Relaxed structures: CSi7

In CSi7, one C atom in 4 was replaced by H or Al. All runs used one cell of 32 atoms, in which the atoms and the lattice relaxed.

H substituting for C in CSi7 (R3m), 1 in 4, relaxed in PBEsol (GPAW):
{"group": "R3m", "cell": {"a": 7.536, "c": 35.828}, "sites": [["C", "9b", 0.1744, 0.3489, 0.4608], ["H", "3a", 0, 0, 0.1356], ["Si", "3a", 0, 0, 0.1783], ["Si", "3a", 0, 0, 0.3824], ["Si", "3a", 0, 0, 0.4481], ["Si", "3a", 0, 0, 0.62], ["Si", "3a", 0, 0, 0.6848], ["Si", "3a", 0, 0, 0.8722], ["Si", "3a", 0, 0, 0.9373], ["Si", "9b", 0.0009, 0.5004, 0.8684], ["Si", "9b", 0.0053, 0.5027, 0.934], ["Si", "9b", 0.0078, 0.5039, 0.3785], ["Si", "9b", 0.1105, 0.2211, 0.7745], ["Si", "9b", 0.1676, 0.3352, 0.9591], ["Si", "9b", 0.1685, 0.3369, 0.025], ["Si", "9b", 0.1691, 0.3381, 0.5135]]}

Al substituting for C in CSi7 (R3m), 1 in 4, relaxed in PBEsol (GPAW):
{"group": "R3m", "cell": {"a": 7.498, "c": 36.204}, "sites": [["Al", "3a", 0, 0, 0.8801], ["C", "9b", 0.0346, 0.5173, 0.874], ["Si", "3a", 0, 0, 0.063], ["Si", "3a", 0, 0, 0.1275], ["Si", "3a", 0, 0, 0.3136], ["Si", "3a", 0, 0, 0.377], ["Si", "3a", 0, 0, 0.5534], ["Si", "3a", 0, 0, 0.6187], ["Si", "3a", 0, 0, 0.8126], ["Si", "9b", 0.0002, 0.5001, 0.0654], ["Si", "9b", 0.0009, 0.5005, 0.3089], ["Si", "9b", 0.0022, 0.5011, 0.3744], ["Si", "9b", 0.0088, 0.5044, 0.8216], ["Si", "9b", 0.0095, 0.5048, 0.1305], ["Si", "9b", 0.1711, 0.3421, 0.9542], ["Si", "9b", 0.1902, 0.3804, 0.8891]]}
